Ba2Lu2Mn4O11 (Cmmm)

The starting structure is that of Ba2Nd2Fe4O11 (Cmmm), with Fe replaced by Mn, and Nd replaced by Lu.

Method
VASP relaxed the atoms and the lattice in PBE+U, with PBE PAW potentials (O, Mn_pv, Ba_sv_GW, Lu_3), a 520 eV cutoff, Gaussian smearing of 0.05 eV, U = 3.9 eV on Mn d and 3×3×6 k-points along the computed cell's own vectors. r2SCAN was run once at that geometry, with no U, from the same starting spins. The spins are collinear and spin–orbit coupling is left out, so no moment has an orbital part. An atom's moment is the part within a sphere round it, so the atoms' moments needn't add up to the cell's. In a test, such moments on V to Ni lay typically 0.2 to 0.4 μB from measured ordered moments. In a test, a search of spin orders like the one below ended with antiparallel spins for three in four known antiferromagnets, and with parallel ones for seven in eight ferromagnets.

Computing times, on virtual CPUs of a shared Intel Xeon server
Method | k-points | Work | Runs | Total CPU time
PBE+U (VASP) | 3×3×6 | 1 cell of 19 atoms, relaxed | 4 | 86 min
r2SCAN (VASP) | 3×3×6 | 1 cell of 19 atoms, fixed geometry | 1 | 40 min
A total includes any relaxation, mostly from another method's geometry, and further runs for band edges, spin states, other properties or references, whose cells and meshes can differ.

A machine-learned potential finds that the relaxed structure, once disturbed, distorts and gains about 41 meV per atom or more. With the Lu_3 pseudopotential, Lu's bonds to O and F come out up to about 1% shorter than in all-electron runs with the same functional, and volumes up to 4% smaller. The PBE+U formation energy is against the pure elements, each relaxed by the same method but with no U on Mn. It includes the fitted corrections of Wang et al. (2021) that the Materials Project uses: −0.687 eV for each O and −1.668 eV for each Mn. In a test on known compounds, such values lay typically 0.05 eV per atom from measured enthalpies, and over 0.18 in one case of ten. It doesn't show whether the crystal is stable against other compounds.

Results
Net spin moment of the 19-atom cell: PBE+U gives 16.00 μB, r2SCAN gives 16.00 μB
Formation energy: PBE+U gives −2.754 eV/atom
Volume: PBE+U gives 12.53 Å³ per atom

In PBE+U the state given has parallel spins, and a gap at the computed k-points. Its spins started with sizes of 5 μB on Mn. The crystal was first relaxed from a start with parallel spins, and two other patterns of signs were then tried at that geometry. The first state is the one given. The nearest other had antiparallel spins that cancel, and lay 25 meV per atom of Mn above it. An order that wasn't tried may lie lower. The relaxation kept the symmetry of the atoms and their starting spins. Any distortions of under 0.02 Å were then averaged out.

Structure
The crystal is orthorhombic, Cmmm (No. 65), with a = 8.110 Å, b = 15.397 Å, c = 3.813 Å. These and the sites are of the conventional cell, and the computed one has 19 atoms.

Element | Site | Position | Spin moment in PBE+U (μB) | Spin moment in r2SCAN (μB)
O | 8p | 0.2349, 0.0964, 0 | 0.02 | 0.05
O | 4j | 0, 0.0866, 1/2 | −0.02 | 0.03
O | 4j | 0, 0.3906, 1/2 | −0.02 | 0.02
O | 4i | 0, 0.2511, 0 | 0.03 | 0.08
O | 2b | 0, 1/2, 0 | −0.04 | 0.01
Mn | 4i | 0, 0.1117, 0 | 3.85 | 3.72
Mn | 4i | 0, 0.3763, 0 | 3.83 | 3.70
Ba | 4f | 1/4, 1/4, 1/2 | 0.00 | 0.00
Lu | 4h | 0.2778, 0, 1/2 | 0.03 | 0.02